Relaxed structures: AgPAsI

In AgPAsI, one As atom in 8 was replaced by Si or S. All runs used one cell of 32 atoms, in which the atoms and the lattice relaxed.

AgPAsI (Pmm2), relaxed in PBEsol (VASP):
{"group": "Pmm2", "cell": {"a": 3.569, "b": 4.283, "c": 6.005}, "sites": [["Ag", "1c", 0.5, 0, 0.2416], ["As", "1b", 0, 0.5, 0.3085], ["I", "1c", 0.5, 0, 0.7612], ["P", "1b", 0, 0.5, 0.6886]]}

Si substituting for As in AgPAsI (Pmm2), 1 in 8, relaxed in PBEsol (VASP):
{"group": "Fmm2", "cell": {"a": 14.146, "b": 17.15, "c": 12.063}, "sites": [["Ag", "16e", 0.1026, 0.1241, 0.5035], ["Ag", "16e", 0.1367, 0.1184, 0.0041], ["As", "4a", 0, 0, 0.976], ["As", "8b", 0.25, 0.25, 0.4742], ["As", "8c", 0, 0.2427, 0.971], ["As", "8d", 0.2255, 0, 0.4711], ["I", "16e", 0.1228, 0.1264, 0.2416], ["I", "16e", 0.1274, 0.1228, 0.7465], ["P", "4a", 0, 0, 0.2637], ["P", "4a", 0, 0, 0.7876], ["P", "8b", 0.25, 0.25, 0.2865], ["P", "8c", 0, 0.2459, 0.7827], ["P", "8d", 0.2409, 0, 0.2819], ["Si", "4a", 0, 0, 0.4554]]}

S substituting for As in AgPAsI (Pmm2), 1 in 8, relaxed in PBEsol (VASP):
{"group": "Fmm2", "cell": {"a": 14.443, "b": 17.626, "c": 11.818}, "sites": [["Ag", "16e", 0.1078, 0.1344, 0.0037], ["Ag", "16e", 0.187, 0.115, 0.5075], ["As", "4a", 0, 0, 0.9594], ["As", "8b", 0.25, 0.25, 0.4665], ["As", "8c", 0, 0.2477, 0.4768], ["As", "8d", 0.2037, 0, 0.9664], ["I", "16e", 0.1236, 0.1242, 0.7317], ["I", "16e", 0.125, 0.124, 0.2567], ["P", "4a", 0, 0, 0.307], ["P", "4a", 0, 0, 0.7627], ["P", "8b", 0.25, 0.25, 0.2753], ["P", "8c", 0, 0.248, 0.2871], ["P", "8d", 0.2388, 0, 0.7768], ["S", "4a", 0, 0, 0.4748]]}
